Cs3Na3H4F2 (Amm2)

Cs3Na3H4F2 was built from Cs3H2F (I4/mmm) by replacing 50% of the Cs by Na in an ordered pattern.

How was it computed?
Structure relaxed by r2SCAN in our DFT code. Also run on that structure: the hybrid HSE06 (Quantum ESPRESSO). Relaxed separately: PBEsol (our DFT code).

Computing times, on virtual CPUs of a shared AMD EPYC server
Method | k-points | One run
r2SCAN (our DFT code) | 4×5×5 | 63 s on 1 CPU
PBEsol (our DFT code) | 4×5×5 | 49 s on 1 CPU
r2SCAN+D3(BJ)-ATM (our DFT code) | 4×5×5 | 1.7 min on 2 CPUs
HISS (our DFT code) | 3×3×3 | 60 s on 1 CPU
HSE06 (Quantum ESPRESSO) | 3×3×3 | not given
One run is the wall time to compute the 12-atom cell from scratch, at fixed geometry with those k-points, plus any analysis of its bands, orbitals and charges, which differs between methods.

A machine-learned potential finds that this structure, once disturbed, distorts and gains at least 58 meV per atom. The HSE06 k-mesh misses a band edge, which was reached by a step of 0.52 eV along the r2SCAN bands.

What does the calculation predict?
Property | r2SCAN | HSE06 | PBEsol
Band gap (eV) | 2.22 | 2.75 | 1.72
Formation energy (eV/atom) | −1.006 | n/a | −0.910
Volume per atom (Å³) | 23.07 | n/a | 22.29
Harmonic-mean electron mass (m_e) | 1.067 | n/a | 1.089
Harmonic-mean hole mass (m_e) | 1.37 | n/a | 1.19

In r2SCAN the gap is indirect; the valence edge is mainly H s.

What is known of its stability?
At 0 K, r2SCAN finds it unstable, with imaginary vibration at the zone centre (down to 342i cm⁻¹).

Where are the atoms?
The crystal is orthorhombic (Amm2). Its primitive cell in POSCAR format:
Cs3Na3H4F2
1.0
-4.1138 4.1138 0
-4.0857 -4.0857 0
2.0429 2.0429 8.2347
H F Cs Na
4 2 3 3
Direct
0 0.2006 0.4012
0.5 0.632 0.2641
0.5 0.3569 0.7139
0 0.8319 0.6638
0 0.4763 0.9526
0.5 0.0213 0.0427
0 0.0033 0.0067
0.5 0.8314 0.6628
0 0.6568 0.3136
0.5 0.4941 0.9881
0 0.3415 0.6831
0.5 0.1538 0.3075